Relaxed structures: La3LuO6

In La3LuO6, one O atom in 24 (site 1 of 2) was replaced by N, S or Se. All runs used one cell of 40 atoms, in which the atoms and the lattice relaxed.

La3LuO6 (R-3), relaxed in HSE06:
{"group": "R-3", "cell": {"a": 10.078, "c": 11.685}, "sites": [["La", "18f", 0.0389, 0.7728, 0.7081], ["Lu", "3a", 0, 0, 0], ["Lu", "3b", 0, 0, 0.5], ["O", "18f", 0.0272, 0.8433, 0.3797], ["O", "18f", 0.0311, 0.8209, 0.9056]]}

La3LuO6 (R-3), relaxed in PBEsol:
{"group": "R-3", "cell": {"a": 10.025, "c": 11.589}, "sites": [["La", "18f", 0.0393, 0.7729, 0.7075], ["Lu", "3a", 0, 0, 0], ["Lu", "3b", 0, 0, 0.5], ["O", "18f", 0.0273, 0.8432, 0.3801], ["O", "18f", 0.0311, 0.821, 0.9059]]}

La3LuO6 (R-3), relaxed in r2SCAN+rVV10:
{"group": "R-3", "cell": {"a": 10.078, "c": 11.614}, "sites": [["La", "18f", 0.0393, 0.7728, 0.7071], ["Lu", "3a", 0, 0, 0], ["Lu", "3b", 0, 0, 0.5], ["O", "18f", 0.0273, 0.8433, 0.3809], ["O", "18f", 0.0301, 0.8216, 0.9054]]}

La3LuO6 (R-3), relaxed in HISS:
{"group": "R-3", "cell": {"a": 10.073, "c": 11.665}, "sites": [["La", "18f", 0.039, 0.7728, 0.7079], ["Lu", "3a", 0, 0, 0], ["Lu", "3b", 0, 0, 0.5], ["O", "18f", 0.0272, 0.8435, 0.3799], ["O", "18f", 0.0308, 0.8209, 0.9057]]}

N substituting for O (site 1 of 2) in La3LuO6 (R-3), 1 in 24, spin-polarized, relaxed in HSE06:
40
Lattice="0.0352 5.8356 7.8375 5.0186 2.9055 -7.8054 -5.0525 2.8845 -7.8352" pbc="T T T"
O -1.105 4.435 -11.175
O 1.691 5.562 -11.17
O -0.681 7.392 -11.221
Lu -0.032 5.812 -9.777
O 0.649 4.194 -8.386
O 1.045 7.181 -8.37
O -1.719 6.026 -8.341
Lu -5.027 2.916 -7.784
La -1.524 3.815 -7.324
La 2.464 5.463 -7.345
La -0.952 8.091 -7.276
O 3.063 3.18 -6.703
O -3.807 4.467 -6.699
O 0.751 9.784 -6.683
O -1.215 4.234 -5.006
O 1.919 5.533 -5.036
O -0.769 7.649 -4.972
La 2.532 3.237 -4.4
La -3.493 4.883 -4.391
La 0.938 9.324 -4.369
Lu -0.016 5.805 -3.889
La 3.466 6.734 -3.527
La -0.957 2.3 -3.397
La -2.563 8.378 -3.386
O 0.741 3.976 -2.79
O -1.969 6.075 -2.777
O 1.21 7.377 -2.816
O -0.726 1.863 -1.076
N 3.835 7.18 -1.124
O -3.048 8.449 -1.066
La 0.961 3.509 -0.474
La -2.466 6.151 -0.46
La 1.581 7.784 -0.508
O -0.583 7.427 0.515
O -1.054 4.452 0.582
O 1.737 5.585 0.56
Lu 0.038 5.842 1.962
O -1.704 6.088 3.336
O 0.682 4.233 3.37
O 1.079 7.195 3.395

N substituting for O (site 1 of 2) in La3LuO6 (R-3), 1 in 24, spin-polarized, relaxed in PBEsol:
40
Lattice="0.0318 5.8064 7.7759 4.9893 2.8864 -7.7428 -5.0199 2.8674 -7.7696" pbc="T T T"
O -1.095 4.405 -11.078
O 1.683 5.526 -11.081
O -0.674 7.352 -11.115
Lu -0.026 5.775 -9.697
O 0.648 4.167 -8.318
O -1.707 5.988 -8.28
O 1.047 7.138 -8.31
Lu -5.005 2.893 -7.727
La -1.518 3.793 -7.272
La 2.453 5.432 -7.283
La -0.945 8.048 -7.229
O 3.051 3.17 -6.642
O -3.785 4.439 -6.649
O 0.745 9.727 -6.64
O -1.205 4.21 -4.964
O 1.91 5.505 -4.984
O -0.765 7.605 -4.93
La 2.518 3.224 -4.352
La -3.47 4.855 -4.35
La 0.931 9.267 -4.329
Lu -0.014 5.774 -3.857
La 3.449 6.701 -3.477
La -0.949 2.288 -3.376
La -2.545 8.33 -3.365
O 0.735 3.955 -2.771
O -1.957 6.039 -2.76
O 1.197 7.339 -2.798
O -0.724 1.851 -1.064
N 3.783 7.148 -1.086
O -3.039 8.403 -1.055
La 0.952 3.486 -0.464
La -2.453 6.117 -0.454
La 1.586 7.744 -0.494
O -0.574 7.386 0.512
O -1.049 4.428 0.583
O 1.726 5.549 0.562
Lu 0.038 5.807 1.948
O 0.675 4.211 3.344
O -1.696 6.057 3.305
O 1.072 7.157 3.364

N substituting for O (site 1 of 2) in La3LuO6 (R-3), 1 in 24, spin-polarized, relaxed in r2SCAN:
40
Lattice="0.0361 5.85 7.8279 5.0298 2.9098 -7.7933 -5.0638 2.8879 -7.8234" pbc="T T T"
O -0.683 7.404 -11.191
O -1.108 4.442 -11.145
O 1.694 5.57 -11.14
Lu -0.034 5.822 -9.762
O 0.649 4.2 -8.385
O 1.048 7.194 -8.372
O -1.72 6.037 -8.337
Lu -5.039 2.919 -7.775
La -1.53 3.821 -7.317
La 2.47 5.471 -7.341
La -0.952 8.109 -7.27
O 3.081 3.181 -6.694
O -3.824 4.467 -6.686
O 0.75 9.814 -6.671
O -1.209 4.247 -4.996
O 1.909 5.545 -5.032
O -0.77 7.653 -4.964
La 2.536 3.245 -4.387
La -3.498 4.892 -4.375
La 0.94 9.341 -4.353
Lu -0.015 5.816 -3.883
La 3.475 6.748 -3.523
La -0.958 2.304 -3.397
La -2.567 8.392 -3.384
O 0.742 3.995 -2.785
O -1.961 6.082 -2.769
O 1.204 7.383 -2.812
O -0.723 1.858 -1.073
N 3.851 7.209 -1.122
O -3.065 8.47 -1.061
La 0.963 3.515 -0.465
La -2.471 6.164 -0.45
La 1.588 7.801 -0.501
O -0.581 7.441 0.526
O -1.055 4.461 0.598
O 1.741 5.597 0.573
Lu 0.04 5.854 1.962
O -1.707 6.103 3.319
O 0.685 4.245 3.357
O 1.082 7.21 3.381

N substituting for O (site 1 of 2) in La3LuO6 (R-3), 1 in 24, spin-polarized, relaxed in r2SCAN+rVV10:
40
Lattice="0.0365 5.8367 7.7945 5.0179 2.9012 -7.7582 -5.0523 2.879 -7.7886" pbc="T T T"
O -1.109 4.428 -11.092
O 1.69 5.553 -11.087
O -0.683 7.384 -11.142
Lu -0.036 5.806 -9.718
O 0.647 4.186 -8.351
O -1.717 6.021 -8.3
O 1.047 7.177 -8.338
Lu -5.028 2.909 -7.739
La -1.526 3.809 -7.287
La 2.464 5.456 -7.312
La -0.949 8.09 -7.241
O 3.073 3.166 -6.664
O -3.82 4.455 -6.654
O 0.753 9.791 -6.637
O -1.201 4.232 -4.974
O 1.901 5.536 -5.011
O -0.774 7.63 -4.94
La 2.528 3.236 -4.365
La -3.488 4.879 -4.351
La 0.936 9.317 -4.328
Lu -0.016 5.801 -3.864
La 3.464 6.729 -3.516
La -0.956 2.297 -3.383
La -2.561 8.37 -3.369
O 0.745 3.987 -2.769
O -1.956 6.06 -2.753
O 1.196 7.366 -2.799
O -0.724 1.849 -1.068
N 3.847 7.189 -1.12
O -3.057 8.454 -1.053
La 0.962 3.505 -0.457
La 1.589 7.782 -0.498
La -2.464 6.149 -0.441
O -0.577 7.422 0.524
O -1.053 4.446 0.603
O 1.739 5.583 0.572
Lu 0.042 5.841 1.954
O 0.685 4.233 3.342
O -1.705 6.091 3.3
O 1.08 7.193 3.367

N substituting for O (site 1 of 2) in La3LuO6 (R-3), 1 in 24, spin-polarized, relaxed in HISS:
40
Lattice="0.0353 5.8318 7.8239 5.0165 2.9033 -7.7916 -5.0507 2.8823 -7.8215" pbc="T T T"
O -1.106 4.434 -11.153
O -0.681 7.384 -11.203
O 1.688 5.558 -11.145
Lu -0.035 5.809 -9.76
O 0.645 4.191 -8.376
O 1.042 7.174 -8.357
O -1.716 6.024 -8.327
Lu -5.023 2.915 -7.771
La -1.525 3.812 -7.312
La 2.462 5.459 -7.337
La -0.951 8.086 -7.263
O 3.06 3.171 -6.699
O -3.81 4.465 -6.688
O 0.752 9.781 -6.669
O -1.212 4.23 -4.992
O 1.913 5.529 -5.03
O -0.77 7.641 -4.959
La 2.529 3.234 -4.393
La -3.491 4.88 -4.379
La 0.938 9.318 -4.357
Lu -0.016 5.801 -3.882
La 3.465 6.728 -3.526
La -0.957 2.298 -3.393
La -2.562 8.372 -3.38
O 0.744 3.975 -2.787
O -1.966 6.068 -2.772
O 1.208 7.37 -2.812
O -0.726 1.859 -1.072
N 3.847 7.174 -1.128
O -3.046 8.448 -1.059
La 0.962 3.507 -0.47
La -2.466 6.148 -0.454
La 1.578 7.781 -0.506
O -0.585 7.42 0.519
O -1.052 4.45 0.586
O 1.735 5.585 0.561
Lu 0.038 5.839 1.959
O -1.701 6.084 3.327
O 0.682 4.232 3.362
O 1.078 7.188 3.388

S substituting for O (site 1 of 2) in La3LuO6 (R-3), 1 in 24, relaxed in HSE06:
40
Lattice="0.1356 5.877 7.9318 4.9413 2.9142 -7.8258 -5.0904 2.8436 -7.9487" pbc="T T T"
O -0.803 7.312 -11.479
O -1.264 4.414 -11.206
O 1.594 5.554 -11.165
Lu -0.18 5.856 -9.859
O 0.577 4.171 -8.542
O 0.961 7.143 -8.361
O -1.764 6.039 -8.329
Lu -4.978 2.966 -7.748
La 2.37 5.434 -7.469
La -1.523 3.802 -7.346
La -0.976 8.023 -7.181
O 2.97 3.119 -6.805
O -3.816 4.479 -6.707
O 0.693 9.83 -6.566
O 1.773 5.466 -5.171
O -1.239 4.207 -4.978
O -0.826 7.66 -4.887
La 2.462 3.197 -4.47
La -3.484 4.889 -4.393
La 0.889 9.375 -4.287
Lu -0.059 5.785 -3.859
La 3.398 6.724 -3.943
La -0.987 2.263 -3.383
La -2.652 8.366 -3.3
O 1.283 7.338 -2.883
O 0.721 3.962 -2.776
O -1.984 6.084 -2.713
S 4.366 7.11 -1.407
O -0.673 1.881 -1.034
O -2.884 8.539 -0.918
La 1.604 7.822 -0.589
La 0.97 3.555 -0.44
La -2.506 6.18 -0.392
O 1.797 5.676 0.513
O -0.508 7.457 0.498
O -1.061 4.459 0.695
Lu 0.129 5.939 1.956
O 0.794 4.269 3.266
O -1.652 6.166 3.305
O 1.117 7.211 3.474

S substituting for O (site 1 of 2) in La3LuO6 (R-3), 1 in 24, relaxed in PBEsol:
40
Lattice="0.1453 5.8438 7.8586 4.9058 2.8991 -7.7481 -5.0656 2.8237 -7.8791" pbc="T T T"
O -0.813 7.271 -11.375
O -1.281 4.39 -11.086
O 1.573 5.526 -11.051
Lu -0.2 5.833 -9.766
O 0.568 4.143 -8.486
O 0.945 7.109 -8.291
O -1.757 6.005 -8.235
Lu -4.953 2.943 -7.675
La 2.345 5.399 -7.412
La -1.51 3.778 -7.274
La -0.97 7.988 -7.109
O 2.937 3.089 -6.759
O -3.796 4.452 -6.647
O 0.676 9.771 -6.501
O 1.743 5.422 -5.132
O -1.23 4.176 -4.919
O -0.826 7.622 -4.818
La 2.437 3.179 -4.426
La -3.459 4.859 -4.339
La 0.876 9.322 -4.225
La 3.38 6.69 -3.94
Lu -0.058 5.749 -3.817
La -0.984 2.248 -3.35
La -2.649 8.313 -3.264
O 1.289 7.288 -2.872
O 0.719 3.934 -2.75
O -1.972 6.041 -2.684
S 4.378 7.077 -1.415
O -0.661 1.864 -1.016
O -2.858 8.484 -0.892
La 1.619 7.778 -0.592
La 0.966 3.529 -0.418
La -2.486 6.144 -0.375
O 1.795 5.647 0.498
O -0.494 7.413 0.479
O -1.057 4.419 0.718
Lu 0.14 5.916 1.932
O 0.806 4.248 3.219
O -1.641 6.144 3.258
O 1.115 7.169 3.44

S substituting for O (site 1 of 2) in La3LuO6 (R-3), 1 in 24, relaxed in r2SCAN:
40
Lattice="0.1477 5.8948 7.9164 4.946 2.9204 -7.8014 -5.1069 2.8428 -7.9337" pbc="T T T"
O -0.817 7.319 -11.446
O -1.285 4.42 -11.158
O 1.586 5.565 -11.119
Lu -0.197 5.87 -9.833
O 0.57 4.175 -8.544
O 0.954 7.16 -8.354
O -1.77 6.05 -8.303
Lu -4.991 2.966 -7.729
La 2.364 5.44 -7.465
La -1.525 3.805 -7.323
La -0.98 8.048 -7.16
O 2.975 3.114 -6.797
O -3.838 4.476 -6.685
O 0.683 9.861 -6.539
O 1.753 5.471 -5.168
O -1.236 4.217 -4.954
O -0.83 7.67 -4.862
La 2.459 3.201 -4.455
La -3.488 4.898 -4.366
La 0.887 9.397 -4.255
La 3.407 6.738 -3.967
Lu -0.058 5.795 -3.844
La -0.992 2.264 -3.375
La -2.667 8.379 -3.283
O 1.29 7.339 -2.887
O 0.723 3.976 -2.766
O -1.973 6.089 -2.694
S 4.408 7.15 -1.43
O -0.663 1.877 -1.025
O -2.882 8.561 -0.897
La 1.625 7.84 -0.592
La 0.975 3.56 -0.421
La -2.504 6.194 -0.374
O 1.806 5.694 0.513
O -0.499 7.471 0.5
O -1.065 4.46 0.731
Lu 0.142 5.961 1.952
O 0.814 4.284 3.236
O -1.651 6.189 3.28
O 1.126 7.227 3.462

S substituting for O (site 1 of 2) in La3LuO6 (R-3), 1 in 24, relaxed in r2SCAN+rVV10:
40
Lattice="0.1578 5.8809 7.873 4.9269 2.9138 -7.7521 -5.0998 2.8315 -7.8935" pbc="T T T"
O -0.829 7.301 -11.389
O -1.302 4.408 -11.085
O 1.573 5.552 -11.044
Lu -0.216 5.863 -9.777
O 0.561 4.159 -8.512
O 0.942 7.144 -8.308
O -1.771 6.034 -8.242
Lu -4.985 2.951 -7.685
La 2.345 5.42 -7.434
La -1.521 3.791 -7.281
La -0.981 8.035 -7.114
O 2.953 3.091 -6.765
O -3.835 4.462 -6.642
O 0.674 9.834 -6.491
O 1.734 5.452 -5.151
O -1.229 4.199 -4.922
O -0.836 7.65 -4.824
La 2.445 3.194 -4.427
La -3.477 4.885 -4.332
La 0.879 9.375 -4.213
La 3.399 6.725 -3.982
Lu -0.057 5.778 -3.816
La -0.993 2.257 -3.352
La -2.668 8.352 -3.258
O 1.297 7.318 -2.883
O 0.725 3.965 -2.74
O -1.965 6.062 -2.668
S 4.426 7.139 -1.445
O -0.659 1.867 -1.016
O -2.87 8.538 -0.882
La 1.637 7.819 -0.601
La 0.973 3.547 -0.4
La -2.492 6.174 -0.358
O 1.806 5.685 0.501
O -0.487 7.449 0.483
O -1.068 4.436 0.761
Lu 0.154 5.958 1.939
O 0.832 4.275 3.2
O -1.644 6.188 3.251
O 1.13 7.21 3.445

S substituting for O (site 1 of 2) in La3LuO6 (R-3), 1 in 24, relaxed in HISS:
40
Lattice="0.1392 5.8741 7.9112 4.9371 2.9128 -7.8033 -5.0901 2.8404 -7.9291" pbc="T T T"
O -0.805 7.307 -11.449
O -1.269 4.412 -11.169
O 1.588 5.553 -11.129
Lu -0.185 5.856 -9.832
O 0.572 4.168 -8.527
O -1.764 6.035 -8.304
O 0.957 7.139 -8.341
Lu -4.978 2.962 -7.729
La 2.365 5.428 -7.453
La -1.522 3.799 -7.326
La -0.976 8.021 -7.159
O 2.963 3.109 -6.795
O -3.818 4.477 -6.693
O 0.689 9.825 -6.548
O 1.767 5.459 -5.158
O -1.234 4.203 -4.962
O -0.827 7.655 -4.865
La 2.458 3.194 -4.457
La -3.481 4.886 -4.377
La 0.887 9.371 -4.268
La 3.399 6.722 -3.947
Lu -0.057 5.781 -3.848
La -0.987 2.263 -3.373
La -2.653 8.36 -3.29
O 1.283 7.333 -2.883
O 0.724 3.96 -2.77
O -1.98 6.074 -2.706
S 4.373 7.109 -1.41
O -0.67 1.878 -1.028
O -2.882 8.533 -0.909
La 1.609 7.816 -0.59
La 0.97 3.551 -0.43
La -2.504 6.174 -0.386
O 1.797 5.673 0.511
O -0.508 7.449 0.493
O -1.062 4.453 0.709
Lu 0.132 5.94 1.951
O 0.8 4.271 3.252
O -1.649 6.168 3.291
O 1.118 7.206 3.465

Se substituting for O (site 1 of 2) in La3LuO6 (R-3), 1 in 24, relaxed in HSE06:
40
Lattice="0.1709 5.8884 7.9426 4.922 2.9187 -7.8131 -5.1079 2.8287 -7.9669" pbc="T T T"
O -0.841 7.296 -11.527
O -1.31 4.408 -11.192
O 1.562 5.552 -11.139
Lu -0.224 5.865 -9.861
O 0.552 4.159 -8.566
O -1.784 6.033 -8.308
O 0.937 7.133 -8.338
Lu -4.981 2.97 -7.723
La 2.335 5.416 -7.489
La -1.527 3.796 -7.331
La -0.988 8.003 -7.144
O 2.945 3.105 -6.815
O -3.828 4.474 -6.694
O 0.675 9.832 -6.539
O 1.735 5.448 -5.196
O -1.25 4.201 -4.954
O -0.835 7.661 -4.86
La 2.446 3.192 -4.47
La -3.49 4.895 -4.379
La 0.878 9.392 -4.263
La 3.378 6.738 -4.076
Lu -0.065 5.78 -3.843
La -0.999 2.253 -3.37
La -2.674 8.358 -3.269
O 1.312 7.334 -2.914
O 0.713 3.956 -2.763
O -1.97 6.083 -2.686
Se 4.498 7.107 -1.493
O -0.661 1.893 -1.011
O -2.841 8.554 -0.868
La 1.62 7.822 -0.616
La 0.973 3.562 -0.42
La -2.494 6.179 -0.367
O 1.822 5.696 0.496
O -0.473 7.465 0.483
O -1.063 4.446 0.76
Lu 0.172 5.973 1.96
O 0.844 4.279 3.214
O -1.639 6.195 3.278
O 1.137 7.223 3.498

Se substituting for O (site 1 of 2) in La3LuO6 (R-3), 1 in 24, relaxed in PBEsol:
40
Lattice="0.1827 5.855 7.8654 4.8876 2.9043 -7.7307 -5.0863 2.8082 -7.8943" pbc="T T T"
O -0.855 7.255 -11.42
O -1.328 4.387 -11.067
O 1.544 5.528 -11.015
Lu -0.25 5.845 -9.765
O 0.54 4.13 -8.513
O 0.917 7.102 -8.266
O -1.778 5.998 -8.207
Lu -4.96 2.946 -7.647
La 2.306 5.378 -7.436
La -1.515 3.769 -7.259
La -0.985 7.972 -7.066
O 2.907 3.071 -6.769
O -3.806 4.442 -6.626
O 0.653 9.773 -6.466
O 1.701 5.399 -5.162
O -1.241 4.168 -4.897
O -0.834 7.627 -4.784
La 2.419 3.175 -4.423
La -3.464 4.867 -4.315
La 0.87 9.339 -4.192
La 3.365 6.702 -4.091
Lu -0.061 5.744 -3.797
La -0.995 2.241 -3.334
La -2.668 8.305 -3.232
O 1.325 7.281 -2.908
O 0.714 3.931 -2.727
O -1.955 6.041 -2.649
Se 4.509 7.074 -1.511
O -0.646 1.873 -0.994
O -2.821 8.493 -0.845
La 1.641 7.778 -0.625
La 0.97 3.533 -0.384
La -2.476 6.142 -0.344
O 1.817 5.669 0.481
O -0.457 7.415 0.459
O -1.066 4.402 0.8
Lu 0.186 5.955 1.935
O 0.866 4.265 3.166
O -1.623 6.18 3.23
O 1.138 7.178 3.462

Se substituting for O (site 1 of 2) in La3LuO6 (R-3), 1 in 24, relaxed in r2SCAN:
40
Lattice="0.1833 5.9061 7.9258 4.929 2.9249 -7.7871 -5.1264 2.8272 -7.9503" pbc="T T T"
O -0.856 7.301 -11.494
O -1.329 4.415 -11.143
O 1.559 5.566 -11.086
Lu -0.244 5.88 -9.834
O 0.543 4.161 -8.572
O -1.79 6.044 -8.279
O 0.927 7.151 -8.331
Lu -4.998 2.969 -7.703
La 2.327 5.419 -7.49
La -1.53 3.795 -7.31
La -0.994 8.031 -7.119
O 2.948 3.097 -6.808
O -3.849 4.468 -6.665
O 0.663 9.862 -6.508
O 1.712 5.449 -5.198
O -1.247 4.21 -4.933
O -0.838 7.674 -4.83
La 2.444 3.198 -4.453
La -3.493 4.906 -4.345
La 0.881 9.414 -4.225
La 3.391 6.751 -4.115
Lu -0.061 5.789 -3.826
La -1.001 2.258 -3.36
La -2.682 8.371 -3.253
O 1.323 7.333 -2.921
O 0.718 3.973 -2.746
O -1.957 6.089 -2.66
Se 4.531 7.148 -1.519
O -0.649 1.886 -1.003
O -2.846 8.57 -0.851
La 1.643 7.839 -0.624
La 0.978 3.564 -0.39
La -2.493 6.192 -0.344
O 1.827 5.716 0.496
O -0.463 7.472 0.482
O -1.073 4.445 0.806
Lu 0.187 5.997 1.956
O 0.874 4.299 3.184
O -1.632 6.224 3.255
O 1.148 7.235 3.483

Se substituting for O (site 1 of 2) in La3LuO6 (R-3), 1 in 24, relaxed in r2SCAN+rVV10:
40
Lattice="0.192 5.8909 7.882 4.9134 2.9191 -7.7396 -5.1173 2.8152 -7.9087" pbc="T T T"
O -0.862 7.283 -11.436
O -1.341 4.404 -11.073
O 1.553 5.554 -11.011
Lu -0.259 5.872 -9.778
O 0.534 4.145 -8.538
O 0.919 7.137 -8.289
O -1.788 6.026 -8.218
Lu -4.99 2.954 -7.657
La 2.311 5.399 -7.463
La -1.524 3.781 -7.265
La -0.992 8.015 -7.073
O 2.929 3.076 -6.776
O -3.844 4.451 -6.621
O 0.657 9.836 -6.463
O 1.695 5.429 -5.182
O -1.238 4.19 -4.901
O -0.838 7.655 -4.789
La 2.431 3.191 -4.428
La -3.479 4.894 -4.307
La 0.881 9.392 -4.184
La 3.386 6.734 -4.127
Lu -0.058 5.771 -3.799
La -0.998 2.249 -3.337
La -2.677 8.346 -3.229
O 1.33 7.31 -2.919
O 0.725 3.963 -2.722
O -1.945 6.064 -2.634
Se 4.543 7.136 -1.531
O -0.644 1.875 -0.993
O -2.835 8.546 -0.838
La 1.654 7.816 -0.633
La 0.978 3.551 -0.369
La -2.481 6.171 -0.327
O 1.828 5.705 0.484
O -0.454 7.45 0.465
O -1.077 4.419 0.83
Lu 0.198 5.991 1.943
O 0.892 4.29 3.149
O -1.624 6.22 3.225
O 1.154 7.217 3.463

Se substituting for O (site 1 of 2) in La3LuO6 (R-3), 1 in 24, relaxed in HISS:
40
Lattice="0.1759 5.8871 7.9172 4.9198 2.9185 -7.7853 -5.1095 2.8249 -7.9424" pbc="T T T"
O -0.843 7.29 -11.494
O -1.314 4.408 -11.149
O 1.559 5.556 -11.094
Lu -0.232 5.867 -9.829
O 0.546 4.157 -8.549
O -1.783 6.029 -8.275
O 0.931 7.132 -8.313
Lu -4.983 2.964 -7.7
La 2.328 5.409 -7.474
La -1.526 3.79 -7.309
La -0.989 8.006 -7.116
O 2.938 3.095 -6.802
O -3.829 4.47 -6.673
O 0.667 9.828 -6.516
O 1.727 5.437 -5.184
O -1.245 4.196 -4.936
O -0.835 7.661 -4.831
La 2.442 3.19 -4.453
La -3.485 4.895 -4.356
La 0.881 9.391 -4.236
La 3.385 6.736 -4.093
Lu -0.061 5.777 -3.828
La -0.998 2.255 -3.357
La -2.672 8.354 -3.256
O 1.317 7.329 -2.919
O 0.719 3.959 -2.75
O -1.965 6.075 -2.673
Se 4.506 7.111 -1.502
O -0.657 1.889 -1.002
O -2.842 8.544 -0.859
La 1.629 7.818 -0.622
La 0.975 3.558 -0.4
La -2.492 6.174 -0.356
O 1.82 5.697 0.494
O -0.47 7.453 0.475
O -1.07 4.437 0.789
Lu 0.178 5.978 1.954
O 0.858 4.287 3.198
O -1.631 6.203 3.264
O 1.14 7.217 3.485
